Relaxed structures: BaLaCuS2Se

In BaLaCuS2Se, one Se atom in 6 was replaced by P or Cl. All runs used one cell of 36 atoms, in which the atoms and the lattice relaxed.

P substituting for Se in BaLaCuS2Se (Cmcm), 1 in 6, spin-polarized, relaxed in PBEsol (doubtful):
{"group": "Amm2", "cell": {"a": 10.943, "b": 12.38, "c": 13.553}, "sites": [["Ba", "2a", 0, 0, 0.5764], ["Ba", "2b", 0.5, 0, 0.0902], ["Ba", "4d", 0, 0.1646, 0.0804], ["Ba", "4e", 0.5, 0.1664, 0.5905], ["Cu", "2a", 0, 0, 0.8628], ["Cu", "2b", 0.5, 0, 0.8046], ["Cu", "4d", 0, 0.15, 0.3591], ["Cu", "4e", 0.5, 0.166, 0.3034], ["La", "4c", 0.2461, 0, 0.3318], ["La", "8f", 0.2492, 0.1665, 0.8337], ["P", "2a", 0, 0, 0.261], ["S", "4c", 0.1696, 0, 0.9641], ["S", "4c", 0.331, 0, 0.7029], ["S", "8f", 0.1678, 0.1675, 0.464], ["S", "8f", 0.3309, 0.1672, 0.202], ["Se", "2b", 0.5, 0, 0.4073], ["Se", "4d", 0, 0.1667, 0.7575], ["Se", "4e", 0.5, 0.1673, 0.9099]]}

P substituting for Se in BaLaCuS2Se (Cmcm), 1 in 6, spin-polarized, relaxed in r2SCAN+D3(BJ)-ATM:
{"group": "Amm2", "cell": {"a": 11.039, "b": 12.548, "c": 13.646}, "sites": [["Ba", "2a", 0, 0, 0.5789], ["Ba", "2b", 0.5, 0, 0.0886], ["Ba", "4d", 0, 0.1651, 0.0804], ["Ba", "4e", 0.5, 0.1669, 0.5897], ["Cu", "2a", 0, 0, 0.865], ["Cu", "2b", 0.5, 0, 0.8015], ["Cu", "4d", 0, 0.1437, 0.3616], ["Cu", "4e", 0.5, 0.166, 0.3019], ["La", "4c", 0.249, 0, 0.3323], ["La", "8f", 0.2488, 0.1663, 0.8333], ["P", "2a", 0, 0, 0.2627], ["S", "4c", 0.1712, 0, 0.9646], ["S", "4c", 0.3293, 0, 0.7018], ["S", "8f", 0.1685, 0.1677, 0.4642], ["S", "8f", 0.3294, 0.1667, 0.202], ["Se", "2b", 0.5, 0, 0.4083], ["Se", "4d", 0, 0.1659, 0.7581], ["Se", "4e", 0.5, 0.167, 0.9081]]}

Cl substituting for Se in BaLaCuS2Se (Cmcm), 1 in 6, relaxed in r2SCAN:
{"group": "Amm2", "cell": {"a": 11.066, "b": 12.537, "c": 13.913}, "sites": [["Ba", "2a", 0, 0, 0.5736], ["Ba", "2b", 0.5, 0, 0.0894], ["Ba", "4d", 0, 0.1661, 0.0766], ["Ba", "4e", 0.5, 0.167, 0.592], ["Cl", "2a", 0, 0, 0.2488], ["Cu", "2a", 0, 0, 0.8651], ["Cu", "2b", 0.5, 0, 0.8033], ["Cu", "4d", 0, 0.1999, 0.3753], ["Cu", "4e", 0.5, 0.1659, 0.3024], ["La", "4c", 0.2531, 0, 0.3316], ["La", "8f", 0.2513, 0.1654, 0.8331], ["S", "4c", 0.1685, 0, 0.9645], ["S", "4c", 0.3315, 0, 0.7033], ["S", "8f", 0.1684, 0.1651, 0.4613], ["S", "8f", 0.3298, 0.1657, 0.2035], ["Se", "2b", 0.5, 0, 0.4083], ["Se", "4d", 0, 0.1637, 0.7554], ["Se", "4e", 0.5, 0.1676, 0.9089]]}

Cl substituting for Se in BaLaCuS2Se (Cmcm), 1 in 6, relaxed in PBEsol:
{"group": "Amm2", "cell": {"a": 10.917, "b": 12.344, "c": 13.698}, "sites": [["Ba", "2a", 0, 0, 0.5733], ["Ba", "2b", 0.5, 0, 0.0898], ["Ba", "4d", 0, 0.1661, 0.0761], ["Ba", "4e", 0.5, 0.1669, 0.5922], ["Cl", "2a", 0, 0, 0.25], ["Cu", "2a", 0, 0, 0.8638], ["Cu", "2b", 0.5, 0, 0.8045], ["Cu", "4d", 0, 0.1976, 0.3736], ["Cu", "4e", 0.5, 0.1659, 0.3035], ["La", "4c", 0.2527, 0, 0.3314], ["La", "8f", 0.2511, 0.1655, 0.833], ["S", "4c", 0.1681, 0, 0.9654], ["S", "4c", 0.3318, 0, 0.7025], ["S", "8f", 0.1686, 0.1651, 0.4624], ["S", "8f", 0.3304, 0.1659, 0.2026], ["Se", "2b", 0.5, 0, 0.409], ["Se", "4d", 0, 0.1634, 0.7542], ["Se", "4e", 0.5, 0.1676, 0.9098]]}

Cl substituting for Se in BaLaCuS2Se (Cmcm), 1 in 6, relaxed in r2SCAN+D3(BJ)-ATM:
{"group": "Amm2", "cell": {"a": 10.996, "b": 12.485, "c": 13.803}, "sites": [["Ba", "2a", 0, 0, 0.5748], ["Ba", "2b", 0.5, 0, 0.0884], ["Ba", "4d", 0, 0.1661, 0.0778], ["Ba", "4e", 0.5, 0.1669, 0.5908], ["Cl", "2a", 0, 0, 0.2502], ["Cu", "2a", 0, 0, 0.8661], ["Cu", "2b", 0.5, 0, 0.8022], ["Cu", "4d", 0, 0.1986, 0.3762], ["Cu", "4e", 0.5, 0.1659, 0.3013], ["La", "4c", 0.2526, 0, 0.3316], ["La", "8f", 0.2512, 0.1654, 0.833], ["S", "4c", 0.1696, 0, 0.966], ["S", "4c", 0.3303, 0, 0.7017], ["S", "8f", 0.1696, 0.1651, 0.463], ["S", "8f", 0.3286, 0.1657, 0.2019], ["Se", "2b", 0.5, 0, 0.4076], ["Se", "4d", 0, 0.1639, 0.7559], ["Se", "4e", 0.5, 0.1676, 0.9084]]}
